Relaxed structures: Au4Al

Films of Au4Al with (10-11) faces were cut to different thicknesses. Each has the bulk's composition, and bare surfaces. Indices refer to the conventional cell of the ordered crystal (R-3m). On the cubic axes of the simpler crystal in which Al and Au aren't told apart, (10-11) is of the type {733}. The in-plane lattice was held at the bulk's, and all atoms relaxed.

Au4Al (R-3m), relaxed in PBEsol:
{"group": "R-3m", "cell": {"a": 2.965, "c": 32.935}, "sites": [["Al", "3a", 0, 0, 0], ["Au", "6c", 0, 0, 0.2017], ["Au", "6c", 0, 0, 0.3937]]}

The (10-11) surface of Au4Al (R-3m), 5.1 Å film, relaxed in PBEsol:
10
Lattice="2.9652 0 0 -1.4826 11.0148 0 0 0 17.5991" pbc="T T F"
Au 0 1.953 6.526
Au 1.483 6.68 7.421
Al 1.483 0.188 7.503
Au 0 4.355 7.832
Au 1.483 9.314 8.274
Au 1.483 2.316 9.325
Au 0 7.276 9.767
Al 0 0.428 10.096
Au 1.483 4.95 10.178
Au 0 9.677 11.073

The (10-11) surface of Au4Al (R-3m), 7.7 Å film, relaxed in PBEsol:
15
Lattice="2.9652 0 0 -1.4826 11.0148 0 0 0 20.172" pbc="T T F"
Au 0 2.111 6.555
Au 1.483 6.725 7.283
Al 1.483 0.234 7.379
Au 0 4.499 8.079
Au 1.483 9.356 8.172
Au 1.483 2.27 9.173
Au 0 7.119 9.625
Al 0 0.41 10.086
Au 1.483 4.716 10.547
Au 0 9.566 10.999
Au 0 2.479 12
Au 1.483 7.336 12.093
Al 1.483 0.586 12.793
Au 0 5.11 12.889
Au 1.483 9.725 13.617

The (10-11) surface of Au4Al (R-3m), 10.3 Å film, relaxed in PBEsol:
20
Lattice="2.9652 0 0 -1.4826 11.0148 0 0 0 22.7449" pbc="T T F"
Au 0 2.128 6.509
Al 1.483 0.265 7.346
Au 1.483 6.751 7.343
Au 0 4.53 8.125
Au 1.483 9.389 8.182
Au 1.483 2.304 9.109
Au 0 7.132 9.668
Al 0 0.393 10.012
Au 1.483 4.769 10.643
Au 0 9.575 11.015
Au 0 2.465 11.729
Au 1.483 7.272 12.101
Al 1.483 0.633 12.733
Au 0 4.908 13.077
Au 1.483 9.736 13.636
Au 1.483 2.651 14.563
Au 0 7.511 14.62
Al 0 0.761 15.398
Au 1.483 5.29 15.402
Au 0 9.913 16.235
